Crystal record: InAl5N5As (P3m1)

InAl5N5As was derived from GaAl5N5As (P3m1; itself made from AlN by substitution) by replacing Ga by In.

Method
rVV10: plane-wave DFT (our DFT code), gave the structure

Computing times, on virtual CPUs of a shared Intel Xeon (Granite Rapids) server
Method | k-points | One run
rVV10 (our DFT code) | 12×12×2 | 68 s on 1 CPU
TPSS (VASP) | 12×12×2 | not given
One run is the wall time to compute the 12-atom cell from scratch, at fixed geometry with those k-points, plus any analysis of its bands, orbitals and charges, which differs between methods.

An atom moved by 0.9 Å as the cell relaxed, so its bonds may not be those that it was built with. The density of states is a broadened average over interpolated bands, and can be 20% or more from the value at the Fermi level itself. The geometry comes from the rVV10 functional, which tends to make lattice constants too large, by up to about 3%.

Structure
The crystal is trigonal (P3m1). Its primitive cell in POSCAR format:
InAl5N5As
1.0
3.2765 0 0
-1.6382 2.8375 0
0 0 17.122
N Al In As
5 5 1 1
Direct
0.6667 0.3333 0.2436
0.3333 0.6667 0.0996
0.6667 0.3333 0.6651
0.6667 0.3333 0.9545
0.3333 0.6667 0.8095
0.6667 0.3333 0.1338
0.6667 0.3333 0.554
0.3333 0.6667 0.6989
0.6667 0.3333 0.844
0.3333 0.6667 0.989
0.3333 0.6667 0.2997
0.3333 0.6667 0.4683

Properties
Property | rVV10
Formation energy (eV/atom) | −0.901
Volume per atom (Å³) | 13.27
Density of states within 0.4 eV of E_F (states/eV per atom) | 0.12

It has no band gap in rVV10.